ScIn2SbTe6 (Pm)

ScIn2SbTe6 was built from BiIn2SbTe6 (Pm; itself made from Bi2Te3 by substitution) by replacing Bi by Sc.

Method
We optimised the atoms and lattice with plane-wave r2SCAN+rVV10 in our DFT code, keeping the symmetry. We then ran the hybrid HSE06 (VASP) on the result. For comparison we relaxed it with rVV10 (our DFT code).

Computing times, on virtual CPUs of a shared AMD EPYC server
Method | k-points | One run
r2SCAN+rVV10 (our DFT code) | 5×7×3 | 94 s on 2 CPUs
rVV10 (our DFT code) | 5×7×3 | 2.2 min on 1 CPU
r2SCAN (our DFT code) | 5×7×3 | 1.8 min on 1 CPU
HSE06 (VASP) | 3×4×2 | not given
One run is the wall time to compute the 10-atom cell from scratch, at fixed geometry with those k-points, plus any analysis of its bands, orbitals and charges, which differs between methods.

An atom moved by 1.2 Å as the cell relaxed, so its bonds may not be those that it was built with. The cell's proportions changed by 27% as it relaxed. Spin-orbit coupling is left out of the properties listed below, though the crystal holds Sb and Te.

Properties
Property | Method and value
Band gap (eV) | r2SCAN+rVV10 gives 0.72, HSE06 gives 0.99, rVV10 gives 0.55
Formation energy (eV/atom) | r2SCAN+rVV10 gives −0.585, rVV10 gives −0.446
Volume per atom (Å³) | r2SCAN+rVV10 gives 34.10, rVV10 gives 35.25
Bulk modulus (GPa) | rVV10 gives 31
Harmonic-mean electron mass (m_e) | r2SCAN+rVV10 gives 0.475
Shear modulus (GPa) | rVV10 gives 13

In r2SCAN+rVV10 the gap is indirect; the valence edge is mainly Te p; the conduction edge is mainly Te p and In s.

Stability
At 0 K, r2SCAN+rVV10 finds no imaginary vibration at the zone centre.

Structure
The crystal is monoclinic (Pm). Its primitive cell in POSCAR format:
ScIn2SbTe6
1.0
7.5062 0 -0.9239
0 4.3256 0
-3.8051 0 10.9711
In Sb Te Sc
2 1 6 1
Direct
0.2851 0 0.2297
0.786 0.5 0.2262
0.1591 0.5 0.7921
0.7016 0 0.3514
0.1008 0 0.9674
0.2462 0 0.648
0.2039 0.5 0.3566
0.6169 0.5 0.9634
0.7245 0.5 0.6558
0.676 0 0.8095

Sc has 6 Te at 2.91 to 2.96 Å; In has 4 Te at 2.73 to 2.84 Å; Sb has 6 Te at 2.95 to 3.14 Å.